Relaxed structures: Co4PdNi3

Films of Co4PdNi3 with (010) faces were cut to different thicknesses. Each has the bulk's composition, and bare surfaces. Indices refer to the conventional cell of the ordered crystal (C2/m). The in-plane lattice was held at the bulk's, and all atoms relaxed.

Co4PdNi3 (C2/m), spin-polarized, relaxed in PBEsol:
{"group": "C2/m", "cell": {"a": 16.321, "b": 2.507, "c": 4.32, "beta": 94.9}, "sites": [["Co", "4i", 0.1318, 0, 0.3747], ["Co", "4i", 0.2492, 0, 0.749], ["Ni", "2a", 0, 0, 0], ["Ni", "4i", 0.1276, 0.5, 0.8822], ["Pd", "2d", 0, 0.5, 0.5]]}

The (010) surface of Co4PdNi3 (C2/m), 3.8 Å film, spin-polarized, relaxed in r2SCAN:
24
Lattice="4.3744 -0.0111 0 -1.456 16.35 0 0 0 15.5074" pbc="T T F"
Pd 2.187 -0.006 6.394
Ni 3.764 2.04 6.594
Co 0.804 4.059 6.642
Co 2.235 5.987 6.638
Ni -0.728 8.175 6.598
Co 0.684 10.352 6.638
Co 2.115 12.28 6.642
Ni -0.846 14.298 6.594
Ni 0 0 7.754
Co 1.525 2.08 7.754
Co 3.033 4.021 7.754
Ni 0.017 6.104 7.754
Pd 1.459 8.169 7.754
Ni 2.901 10.235 7.754
Co -0.114 12.318 7.754
Co 1.393 14.258 7.754
Ni 3.764 2.04 8.914
Co 0.804 4.059 8.865
Co 2.235 5.987 8.869
Ni -0.728 8.175 8.909
Co 0.684 10.352 8.869
Co 2.115 12.28 8.865
Ni -0.846 14.298 8.914
Pd 2.187 -0.006 9.114

The (010) surface of Co4PdNi3 (C2/m), 3.8 Å film, spin-polarized, relaxed in PBEsol:
24
Lattice="4.3201 0.0003 0 -1.3954 16.2612 0 0 0 15.5074" pbc="T T F"
Pd 2.16 0 6.405
Ni 3.727 2.041 6.603
Co 0.815 4.038 6.635
Co 2.242 5.972 6.643
Ni -0.698 8.131 6.589
Co 0.683 10.29 6.643
Co 2.109 12.223 6.635
Ni -0.802 14.22 6.603
Ni 0 0 7.754
Co 1.523 2.087 7.754
Co 2.994 4.016 7.754
Ni 0.063 6.043 7.754
Pd 1.462 8.131 7.754
Ni 2.862 10.219 7.754
Co -0.07 12.245 7.754
Co 1.401 14.174 7.754
Ni 3.727 2.041 8.904
Co 0.815 4.038 8.872
Co 2.242 5.972 8.864
Ni -0.698 8.131 8.918
Co 0.683 10.29 8.864
Co 2.109 12.223 8.872
Ni -0.802 14.22 8.904
Pd 2.16 0 9.103

The (010) surface of Co4PdNi3 (C2/m), 5.0 Å film, spin-polarized, relaxed in r2SCAN:
32
Lattice="4.3744 -0.0111 0 -1.456 16.35 0 0 0 16.7611" pbc="T T F"
Pd 2.187 -0.006 6.466
Ni -0.728 8.175 6.468
Co 2.164 5.965 6.599
Co 0.755 10.373 6.599
Ni 3.702 2.027 6.725
Co 0.722 4.025 6.705
Co 2.197 12.314 6.705
Ni -0.783 14.312 6.725
Pd 1.459 8.169 7.548
Ni -0.039 6.106 7.594
Ni 2.957 10.233 7.594
Co 2.926 4.047 7.712
Co -0.008 12.292 7.712
Ni 0 0 7.845
Co 1.477 2.087 7.793
Co 1.441 14.251 7.793
Ni -0.728 8.175 8.916
Co 0.72 4.117 9.049
Co 2.169 6.076 8.968
Co 0.749 10.262 8.968
Co 2.198 12.222 9.049
Pd 2.187 -0.006 9.213
Ni 3.685 2.058 9.167
Ni -0.767 14.28 9.167
Ni -0.055 6.137 10.036
Ni 2.974 10.202 10.036
Co 2.925 4.139 10.056
Co -0.006 12.2 10.056
Co 1.483 2.198 10.162
Co 1.436 14.14 10.162
Ni 0 0 10.293
Pd 1.459 8.169 10.296

The (010) surface of Co4PdNi3 (C2/m), 5.0 Å film, spin-polarized, relaxed in PBEsol:
32
Lattice="4.3201 0.0003 0 -1.3954 16.2612 0 0 0 16.7611" pbc="T T F"
Pd 2.16 0 6.422
Ni -0.698 8.131 6.512
Ni 3.674 2.045 6.699
Co 0.725 4.029 6.705
Co 2.161 5.946 6.654
Co 0.764 10.316 6.654
Co 2.199 12.232 6.705
Ni -0.75 14.217 6.699
Ni -0.023 6.079 7.636
Pd 1.462 8.131 7.61
Ni 2.948 10.182 7.636
Co 2.895 4.032 7.721
Co 0.029 12.23 7.721
Ni 0 0 7.783
Co 1.473 2.076 7.753
Co 1.451 14.186 7.753
Co 0.727 4.099 9.04
Co 2.149 6.055 9.008
Ni -0.698 8.131 8.978
Co 0.775 10.206 9.008
Co 2.198 12.163 9.04
Ni 3.645 2.051 9.125
Ni -0.721 14.21 9.125
Pd 2.16 0 9.151
Co 1.462 2.185 10.107
Co 2.897 4.102 10.056
Ni -0.052 6.086 10.062
Ni 2.977 10.175 10.062
Co 0.028 12.16 10.056
Co 1.463 14.077 10.107
Ni 0 0 10.249
Pd 1.462 8.131 10.339

The (010) surface of Co4PdNi3 (C2/m), 6.3 Å film, spin-polarized, relaxed in r2SCAN:
40
Lattice="4.3744 -0.0111 0 -1.456 16.35 0 0 0 18.0148" pbc="T T F"
Pd 2.187 -0.006 6.345
Ni 3.708 2.048 6.645
Ni -0.728 8.175 6.592
Ni -0.79 14.291 6.645
Co 0.727 4.049 6.685
Co 2.211 5.995 6.659
Co 0.707 10.344 6.659
Co 2.191 12.29 6.685
Pd 1.459 8.169 7.626
Ni 0 0 7.683
Co 1.507 2.121 7.73
Co 2.962 4.045 7.745
Ni 0 6.113 7.707
Ni 2.919 10.226 7.707
Co -0.043 12.294 7.745
Co 1.411 14.218 7.73
Pd 2.187 -0.006 9.007
Ni 3.733 2.041 9.007
Co 0.729 4.107 9.007
Co 2.221 5.993 9.007
Ni -0.728 8.175 9.007
Co 0.697 10.346 9.007
Co 2.19 12.232 9.007
Ni -0.814 14.298 9.007
Ni 0 0 10.332
Co 1.507 2.121 10.285
Co 2.962 4.045 10.27
Ni 0 6.113 10.308
Ni 2.919 10.226 10.308
Co -0.043 12.294 10.27
Co 1.411 14.218 10.285
Pd 1.459 8.169 10.389
Co 0.727 4.049 11.329
Co 2.191 12.29 11.329
Ni 3.708 2.048 11.37
Co 2.211 5.995 11.356
Ni -0.728 8.175 11.422
Co 0.707 10.344 11.356
Ni -0.79 14.291 11.37
Pd 2.187 -0.006 11.67

The (010) surface of Co4PdNi3 (C2/m), 6.3 Å film, spin-polarized, relaxed in PBEsol:
40
Lattice="4.3201 0.0003 0 -1.3954 16.2612 0 0 0 18.0148" pbc="T T F"
Pd 2.16 0 6.369
Ni -0.698 8.131 6.58
Ni 3.682 2.062 6.651
Co 0.755 4.052 6.685
Co 2.213 5.969 6.67
Co 0.712 10.292 6.67
Co 2.17 12.209 6.685
Ni -0.758 14.199 6.651
Pd 1.462 8.131 7.64
Ni 0 0 7.703
Co 1.494 2.116 7.736
Ni 0.022 6.069 7.715
Ni 2.902 10.193 7.715
Co 1.431 14.146 7.736
Co 2.939 4.045 7.752
Co -0.014 12.217 7.752
Pd 2.16 0 9.007
Ni 3.689 2.049 9.007
Co 0.775 4.076 9.007
Co 2.21 6.003 9.007
Ni -0.698 8.131 9.007
Co 0.715 10.259 9.007
Co 2.149 12.185 9.007
Ni -0.764 14.213 9.007
Ni 0 0 10.312
Co 1.494 2.116 10.279
Co 2.939 4.045 10.263
Ni 0.022 6.069 10.299
Ni 2.902 10.193 10.299
Co -0.014 12.217 10.263
Co 1.431 14.146 10.279
Pd 1.462 8.131 10.375
Co 0.755 4.052 11.33
Co 2.213 5.969 11.345
Co 0.712 10.292 11.345
Co 2.17 12.209 11.33
Ni 3.682 2.062 11.364
Ni -0.698 8.131 11.434
Ni -0.758 14.199 11.364
Pd 2.16 0 11.646
